Relaxed structures: SnSi3CGe3

In SnSi3CGe3, every Sn atom was replaced by Zr, Ta or Pb. Each began in the structure of SnSi3CGe3, and the atoms and the lattice relaxed within its symmetry.

SnSi3CGe3 (P3m1), relaxed in SCAN+rVV10 (VASP):
{"group": "P3m1", "cell": {"a": 3.797, "c": 12.604}, "sites": [["C", "1a", 0, 0, 0.5169], ["Ge", "1a", 0, 0, 0.9963], ["Ge", "1b", "1/3", "2/3", 0.2523], ["Ge", "1b", "1/3", "2/3", 0.7395], ["Si", "1a", 0, 0, 0.1863], ["Si", "1a", 0, 0, 0.6685], ["Si", "1b", "1/3", "2/3", 0.929], ["Sn", "1b", "1/3", "2/3", 0.4612]]}

ZrSi3CGe3 (P3m1), relaxed in PBEsol (VASP):
{"group": "P3m1", "cell": {"a": 3.83, "c": 12.347}, "sites": [["C", "1a", 0, 0, 0.5052], ["Ge", "1a", 0, 0, 0.9944], ["Ge", "1b", "1/3", "2/3", 0.2609], ["Ge", "1b", "1/3", "2/3", 0.7327], ["Si", "1a", 0, 0, 0.1894], ["Si", "1a", 0, 0, 0.656], ["Si", "1b", "1/3", "2/3", 0.9268], ["Zr", "1b", "1/3", "2/3", 0.4845]]}

ZrSi3CGe3 (P3m1), relaxed in SCAN+rVV10 (VASP):
{"group": "P3m1", "cell": {"a": 3.826, "c": 12.357}, "sites": [["C", "1a", 0, 0, 0.5085], ["Ge", "1a", 0, 0, 0.9938], ["Ge", "1b", "1/3", "2/3", 0.2582], ["Ge", "1b", "1/3", "2/3", 0.7335], ["Si", "1a", 0, 0, 0.1883], ["Si", "1a", 0, 0, 0.659], ["Si", "1b", "1/3", "2/3", 0.9268], ["Zr", "1b", "1/3", "2/3", 0.4818]]}

TaSi3CGe3 (P3m1), relaxed in PBEsol (VASP):
{"group": "P3m1", "cell": {"a": 3.767, "c": 12.019}, "sites": [["C", "1a", 0, 0, 0.4843], ["Ge", "1a", 0, 0, 0.9995], ["Ge", "1b", "1/3", "2/3", 0.2739], ["Ge", "1b", "1/3", "2/3", 0.73], ["Si", "1a", 0, 0, 0.1987], ["Si", "1a", 0, 0, 0.6421], ["Si", "1b", "1/3", "2/3", 0.928], ["Ta", "1b", "1/3", "2/3", 0.4934]]}

TaSi3CGe3 (P3m1), relaxed in SCAN+rVV10 (VASP):
{"group": "P3m1", "cell": {"a": 3.765, "c": 11.98}, "sites": [["C", "1a", 0, 0, 0.4861], ["Ge", "1a", 0, 0, 0.9994], ["Ge", "1b", "1/3", "2/3", 0.2719], ["Ge", "1b", "1/3", "2/3", 0.7297], ["Si", "1a", 0, 0, 0.1989], ["Si", "1a", 0, 0, 0.6442], ["Si", "1b", "1/3", "2/3", 0.9284], ["Ta", "1b", "1/3", "2/3", 0.4914]]}

PbSi3CGe3 (P3m1), relaxed in PBEsol (VASP):
{"group": "P3m1", "cell": {"a": 3.848, "c": 12.765}, "sites": [["C", "1a", 0, 0, 0.5232], ["Ge", "1a", 0, 0, 0.994], ["Ge", "1b", "1/3", "2/3", 0.2472], ["Ge", "1b", "1/3", "2/3", 0.7411], ["Pb", "1b", "1/3", "2/3", 0.4614], ["Si", "1a", 0, 0, 0.183], ["Si", "1a", 0, 0, 0.6716], ["Si", "1b", "1/3", "2/3", 0.9286]]}

PbSi3CGe3 (P3m1), relaxed in SCAN+rVV10 (VASP):
{"group": "P3m1", "cell": {"a": 3.838, "c": 12.717}, "sites": [["C", "1a", 0, 0, 0.5235], ["Ge", "1a", 0, 0, 0.9942], ["Ge", "1b", "1/3", "2/3", 0.2469], ["Ge", "1b", "1/3", "2/3", 0.741], ["Pb", "1b", "1/3", "2/3", 0.4599], ["Si", "1a", 0, 0, 0.1834], ["Si", "1a", 0, 0, 0.6723], ["Si", "1b", "1/3", "2/3", 0.9287]]}
